Relaxed structures: Hg5SSe2Te2

In Hg5SSe2Te2, one Hg atom in 15 (next to 3 Se and 1 Te) was replaced by Al, Ga or Bi. All runs used one cell of 30 atoms, in which the atoms and the lattice relaxed.

Hg5SSe2Te2 (Cm), relaxed in PBEsol:
{"group": "Cm", "cell": {"a": 7.629, "b": 4.402, "c": 18.214, "beta": 98.12}, "sites": [["Hg", "2a", 0.0057, 0.5, 0.5165], ["Hg", "2a", 0.0996, 0, 0.2983], ["Hg", "2a", 0.1941, 0.5, 0.0823], ["Hg", "2a", 0.2961, 0, 0.8894], ["Hg", "2a", 0.4034, 0.5, 0.7113], ["S", "2a", 0.2491, 0, 0.748], ["Se", "2a", 0.1453, 0.5, 0.9367], ["Se", "2a", 0.3547, 0.5, 0.5631], ["Te", "2a", 0.0482, 0, 0.1442], ["Te", "2a", 0.4537, 0, 0.3602]]}

Al substituting for Hg (next to 3 Se and 1 Te) in Hg5SSe2Te2 (Cm), 1 in 15, relaxed in PBEsol:
30
Lattice="0 -7.6291 -0.0024 -6.601 -3.8146 -0.0012 0 2.5375 -17.8904" pbc="T T T"
Se -2.206 -6.361 -16.746
Se 0 -2.557 -16.703
Se -4.395 -2.547 -16.745
Hg 0 0.004 -15.951
Hg -4.388 -7.645 -15.923
Hg -2.213 -3.83 -15.922
S 0 0.038 -13.351
S -4.364 -7.655 -13.333
S -2.237 -3.84 -13.331
Hg -4.452 -5.117 -12.799
Hg 0 -5.044 -12.794
Hg -2.149 -1.302 -12.798
Se -4.569 -5.181 -10.012
Se 0 -4.89 -10.009
Se -2.032 -1.367 -10.011
Al 0 -2.539 -9.291
Hg -2.196 -6.36 -9.217
Hg -4.405 -2.545 -9.215
Te 0 -2.539 -6.614
Te -2.205 -6.359 -6.424
Te -4.396 -2.545 -6.423
Hg -4.427 -7.621 -5.353
Hg -2.174 -3.806 -5.351
Hg 0 -0.021 -5.353
Te -4.431 -7.623 -2.587
Te -2.17 -3.808 -2.585
Te 0 -0.015 -2.586
Hg -4.38 -5.076 -1.482
Hg -2.221 -1.261 -1.481
Hg 0 -5.114 -1.433

Ga substituting for Hg (next to 3 Se and 1 Te) in Hg5SSe2Te2 (Cm), 1 in 15, relaxed in PBEsol:
30
Lattice="0 -7.637 -0.0028 -6.6015 -3.8185 -0.0014 0 2.539 -17.8828" pbc="T T T"
Se -2.206 -6.369 -16.737
Se -4.396 -2.551 -16.736
Se 0 -2.559 -16.698
Hg -4.39 -7.654 -15.918
Hg -2.211 -3.836 -15.917
Hg 0 0.001 -15.943
S -4.369 -7.662 -13.328
S -2.232 -3.844 -13.327
S 0 0.03 -13.344
Hg -4.447 -5.123 -12.79
Hg 0 -5.058 -12.782
Hg -2.155 -1.304 -12.789
Se -4.552 -5.174 -10.012
Se 0 -4.919 -10.008
Se -2.05 -1.356 -10.011
Ga 0 -2.543 -9.266
Hg -2.198 -6.366 -9.229
Hg -4.403 -2.547 -9.227
Te 0 -2.541 -6.587
Te -2.203 -6.363 -6.431
Te -4.398 -2.545 -6.429
Hg -4.418 -7.632 -5.352
Hg -2.183 -3.813 -5.351
Hg 0 -0.013 -5.351
Te -4.429 -7.629 -2.585
Te -2.172 -3.811 -2.583
Te 0 -0.015 -2.583
Hg -4.38 -5.082 -1.48
Hg -2.221 -1.263 -1.479
Hg 0 -5.119 -1.438

Bi substituting for Hg (next to 3 Se and 1 Te) in Hg5SSe2Te2 (Cm), 1 in 15, relaxed in PBEsol:
30
Lattice="0 -7.7019 -0.0023 -6.6709 -3.8509 -0.0012 0 2.5618 -18.0659" pbc="T T T"
Se -2.225 -6.418 -16.9
Se -4.445 -2.567 -16.899
Se 0 -2.572 -16.903
Hg -4.449 -7.701 -16.117
Hg -2.222 -3.85 -16.116
Hg 0 -0.005 -16.126
S -4.451 -7.706 -13.526
S -2.219 -3.855 -13.525
S 0 -0.013 -13.532
Hg 0 -5.154 -13.039
Hg -4.44 -5.135 -13.029
Hg -2.23 -1.284 -13.028
Se 0 -5.293 -10.252
Se -4.314 -5.06 -10.244
Se -2.357 -1.209 -10.242
Bi 0 -2.572 -9.397
Hg -2.22 -6.419 -9.241
Hg -4.451 -2.568 -9.24
Te -2.226 -6.42 -6.444
Te -4.445 -2.569 -6.443
Te 0 -2.565 -6.392
Hg -4.409 -7.728 -5.312
Hg -2.262 -3.877 -5.311
Hg 0 0.052 -5.312
Te -4.455 -7.7 -2.546
Te -2.216 -3.849 -2.545
Te 0 -0.014 -2.544
Hg 0 -5.152 -1.463
Hg -4.436 -5.131 -1.46
Hg -2.235 -1.28 -1.459
